Relaxed structures from a DFT study of O on Te's site in ZnTe (F-43m)

They can include metastable forms and reference structures, such as a clean host or a free molecule. Learned potentials proposed many of the starting structures, and made any amorphous part.

A periodic cell (OTe26Zn27, charge -2), relaxed in DD-RSH-CAM:
54
Lattice="9.1221 0 -9.1221 0 9.1221 -9.1221 9.1221 9.1221 0" pbc="T T T"
Zn 15.181 15.189 -18.123
Zn 10.323 10.261 -17.804
Te 13.514 13.519 -16.88
Te 16.785 16.805 -16.859
O 10.303 10.289 -15.895
Zn 15.069 12.146 -15.254
Zn 12.131 15.078 -15.26
Zn 18.089 15.229 -15.267
Zn 15.213 18.114 -15.265
Zn 11.778 9.351 -15.177
Zn 9.359 11.779 -15.196
Te 10.549 7.548 -13.694
Te 7.564 10.554 -13.7
Te 13.628 10.591 -13.664
Te 10.597 13.622 -13.67
Te 16.638 13.621 -13.729
Te 13.633 16.626 -13.739
Zn 15.162 15.161 -12.173
Zn 12.158 18.176 -12.165
Zn 9.055 9.056 -12.132
Zn 15.276 9.195 -12.067
Zn 18.149 12.138 -12.128
Zn 12.181 12.182 -12.13
Zn 9.198 15.29 -12.082
Te 10.629 4.636 -10.778
Te 4.643 10.652 -10.799
Te 10.609 10.613 -10.652
Te 7.535 7.534 -10.584
Te 13.702 7.593 -10.633
Te 7.597 13.717 -10.645
Te 13.691 13.668 -10.561
Te 16.886 10.547 -10.478
Te 10.595 16.885 -10.517
Zn 6.18 3.002 -9.123
Zn 9.117 6.003 -9.113
Zn 3.013 6.168 -9.139
Zn 5.997 9.139 -9.13
Zn 12.162 9.119 -9.122
Zn 9.107 12.176 -9.131
Te 10.624 7.577 -7.607
Te 7.571 10.636 -7.614
Te 13.685 10.629 -7.593
Te 10.618 13.702 -7.605
Te 7.73 4.43 -7.503
Te 4.429 7.739 -7.53
Zn 6.107 6.131 -6.168
Zn 9.122 9.14 -6.076
Zn 12.146 12.173 -6.098
Te 4.584 4.595 -4.625
Te 7.604 7.61 -4.545
Te 10.64 10.651 -4.55
Zn 6.162 3.088 -3.131
Zn 3.068 6.154 -3.109
Zn 2.809 2.806 -0.23

A periodic cell (OTe26Zn27, charge -3, net moment 1 μB), relaxed in DD-RSH-CAM:
54
Lattice="9.1221 0 -9.1221 0 9.1221 -9.1221 9.1221 9.1221 0" pbc="T T T"
Zn 15.221 15.257 -18.092
Zn 9.932 10.179 -17.935
Te 13.611 13.551 -16.847
Te 16.835 16.829 -16.802
Zn 11.846 10.131 -15.978
O 9.905 10.298 -15.994
Zn 9.075 6.195 -15.153
Zn 9.127 11.809 -15.208
Zn 15.115 12.153 -15.184
Zn 12.146 15.042 -15.248
Zn 15.236 18.118 -15.219
Te 10.723 7.715 -13.797
Te 13.559 10.536 -13.8
Te 10.555 13.58 -13.714
Te 16.735 13.624 -13.69
Te 13.651 16.592 -13.718
Te 7.502 10.55 -13.582
Zn 12.023 6.149 -12.181
Zn 9.148 9.008 -12.188
Zn 12.178 12.116 -12.213
Zn 15.202 15.128 -12.155
Zn 12.185 18.158 -12.15
Zn 9.119 3.043 -12.068
Zn 15.172 9.224 -12.111
Zn 9.204 15.274 -12.109
Te 4.677 10.582 -10.747
Te 10.78 4.442 -10.57
Te 7.645 7.473 -10.61
Te 13.684 7.564 -10.632
Te 10.618 10.61 -10.639
Te 13.659 13.628 -10.615
Te 7.613 13.74 -10.613
Te 16.854 10.554 -10.511
Te 10.603 16.857 -10.523
Zn 6.138 3 -9.129
Zn 9.184 5.93 -9.106
Zn 3.059 6.157 -9.128
Zn 6.088 9.04 -9.135
Zn 12.174 9.105 -9.116
Zn 9.134 12.185 -9.108
Zn 2.949 11.574 -9.004
Te 10.636 7.56 -7.583
Te 4.458 7.738 -7.552
Te 7.588 10.632 -7.611
Te 13.692 10.613 -7.566
Te 10.636 13.72 -7.58
Te 7.644 4.468 -7.515
Zn 3.047 3.065 -6.074
Zn 6.049 6.157 -6.147
Zn 9.121 9.136 -6.061
Te 4.55 4.624 -4.561
Te 7.589 7.616 -4.53
Te 10.667 10.634 -4.533
Zn 6.106 3.126 -3.051

A periodic cell (OTe26Zn27, charge -4), relaxed in DD-RSH-CAM:
54
Lattice="9.1221 0 -9.1221 0 9.1221 -9.1221 9.1221 9.1221 0" pbc="T T T"
Zn 15.216 15.274 -18.1
Te 13.629 13.562 -16.863
Te 16.833 16.837 -16.809
Zn 11.706 10.236 -15.869
O 9.751 10.307 -15.895
Zn 12.161 15.035 -15.266
Zn 9.062 6.175 -15.177
Zn 9.057 11.871 -15.155
Zn 15.1 12.133 -15.207
Zn 15.24 18.126 -15.226
Te 10.694 7.75 -13.854
Te 13.556 10.49 -13.862
Te 10.585 13.57 -13.716
Te 16.753 13.583 -13.703
Te 13.656 16.587 -13.722
Te 7.438 10.573 -13.545
Zn 12.226 12.071 -12.25
Zn 11.986 6.192 -12.216
Zn 9.132 9.026 -12.218
Zn 15.224 15.106 -12.182
Zn 15.131 9.377 -12.051
Zn 9.227 15.277 -12.13
Zn 12.169 18.134 -12.134
Zn 9.167 3.043 -12.043
Te 13.686 7.554 -10.658
Te 4.659 10.546 -10.709
Te 10.631 10.602 -10.657
Te 10.839 4.459 -10.596
Te 7.659 7.461 -10.632
Te 13.686 13.598 -10.642
Te 7.615 13.743 -10.62
Te 16.937 10.524 -10.498
Te 10.599 16.832 -10.515
Zn 9.228 5.915 -9.153
Zn 3.098 6.149 -9.154
Zn 15.304 12.084 -9.175
Zn 6.097 8.997 -9.121
Zn 12.183 9.075 -9.134
Zn 9.134 12.175 -9.126
Zn 3.004 11.455 -8.877
Zn 9.884 1.293 -8.724
Te 7.661 4.469 -7.558
Te 10.633 7.555 -7.584
Te 7.603 10.612 -7.62
Te 13.699 10.611 -7.595
Te 10.648 13.709 -7.6
Te 4.482 7.696 -7.538
Zn 6.097 6.15 -6.16
Zn 3.062 3.061 -6.082
Zn 9.106 9.107 -6.037
Te 4.547 4.639 -4.572
Te 7.57 7.625 -4.495
Te 10.685 10.619 -4.545
Zn 6.037 3.14 -2.998

A periodic cell (OTe26Zn27, charge +2), relaxed in DD-RSH-CAM:
54
Lattice="9.1221 0 -9.1221 0 9.1221 -9.1221 9.1221 9.1221 0" pbc="T T T"
Te 16.756 16.741 -16.704
Te 12.672 12.652 -16.415
O 11.338 11.327 -15.861
Zn 12.086 9.553 -15.176
Zn 9.565 12.076 -15.178
Te 10.613 7.764 -13.833
Te 7.761 10.627 -13.832
Te 16.578 13.685 -13.839
Te 13.68 16.59 -13.834
Te 13.693 10.626 -13.394
Te 10.633 13.688 -13.395
Zn 15.179 15.194 -12.175
Zn 9.108 9.121 -12.138
Zn 9.049 15.256 -12.034
Zn 12.217 12.212 -11.895
Te 10.507 4.662 -10.946
Te 4.677 10.538 -10.937
Te 7.581 7.578 -10.665
Te 16.743 10.739 -10.65
Te 13.571 7.544 -10.635
Te 10.611 10.608 -10.575
Te 7.551 13.577 -10.622
Te 10.743 16.748 -10.635
Te 13.769 13.763 -10.481
Zn 9.101 6.057 -9.157
Zn 6.06 9.116 -9.163
Zn 12.144 9.127 -9.059
Zn 9.13 12.145 -9.054
Zn 6.179 3.111 -8.999
Zn 3.107 6.17 -8.996
Te 10.635 7.529 -7.62
Te 7.538 10.63 -7.616
Te 13.714 10.643 -7.63
Te 10.655 13.699 -7.62
Te 7.824 4.487 -7.49
Te 4.499 7.817 -7.507
Zn 6.14 6.143 -6.158
Zn 6.06 0.033 -6.082
Zn 0.038 6.049 -6.08
Zn 9.086 9.081 -6.136
Zn 12.178 12.162 -6.137
Zn 11.974 5.949 -6.026
Zn 5.949 11.972 -6.026
Te 4.587 4.596 -4.681
Te 10.627 10.62 -4.678
Te 7.608 7.602 -4.522
Zn 6.176 3.06 -3.287
Zn 3.034 6.177 -3.283
Zn 12.148 9.05 -3.254
Zn 9.032 12.141 -3.275
Zn 6.128 9.041 -2.919
Zn 3.133 3.146 -0.75
Zn 6.325 6.333 -0.277
Zn 8.92 8.927 -0.287

A periodic cell (OTe26Zn27), relaxed in DD-RSH-CAM:
54
Lattice="9.1221 0 -9.1221 0 9.1221 -9.1221 9.1221 9.1221 0" pbc="T T T"
Zn 11.9 11.895 -17.797
Te 13.64 13.638 -16.694
Te 16.687 16.673 -16.704
O 10.917 10.906 -16.444
Zn 11.907 9.559 -15.456
Zn 9.566 11.897 -15.461
Zn 6.116 9.182 -15.175
Zn 15.242 12.219 -15.159
Zn 12.214 15.243 -15.157
Te 10.692 7.719 -13.756
Te 7.722 10.694 -13.762
Te 13.642 10.687 -13.725
Te 10.677 13.638 -13.728
Te 16.773 13.722 -13.642
Te 13.728 16.773 -13.642
Zn 12.136 6.086 -12.165
Zn 9.125 9.131 -12.174
Zn 6.082 12.134 -12.165
Zn 9.188 3.087 -12.13
Zn 6.116 6.119 -12.127
Zn 3.077 9.183 -12.131
Zn 12.208 12.216 -12.123
Te 16.681 10.679 -10.689
Te 10.669 16.677 -10.679
Te 7.632 7.623 -10.605
Te 13.672 7.602 -10.645
Te 10.66 10.658 -10.645
Te 7.603 13.668 -10.648
Te 13.726 13.72 -10.589
Te 10.71 4.479 -10.511
Te 4.483 10.694 -10.517
Zn 6.115 3.082 -9.054
Zn 3.076 6.112 -9.057
Zn 9.132 6.057 -9.108
Zn 6.066 9.134 -9.113
Zn 12.154 9.133 -9.114
Zn 9.128 12.158 -9.117
Te 10.662 7.595 -7.583
Te 13.69 10.641 -7.599
Te 7.599 10.661 -7.583
Te 10.644 13.681 -7.6
Te 7.729 4.474 -7.527
Te 4.484 7.721 -7.546
Zn 3.041 3.041 -6.078
Zn 6.086 6.09 -6.107
Zn 9.133 9.136 -6.095
Zn 0.062 6.112 -6.05
Te 4.563 4.558 -4.563
Te 7.607 7.604 -4.571
Te 10.643 10.64 -4.551
Zn 9.116 6.021 -3.107
Zn 6.018 9.119 -3.107
Zn 8.841 8.849 -0.287
Zn 6.017 6.019 -0.018
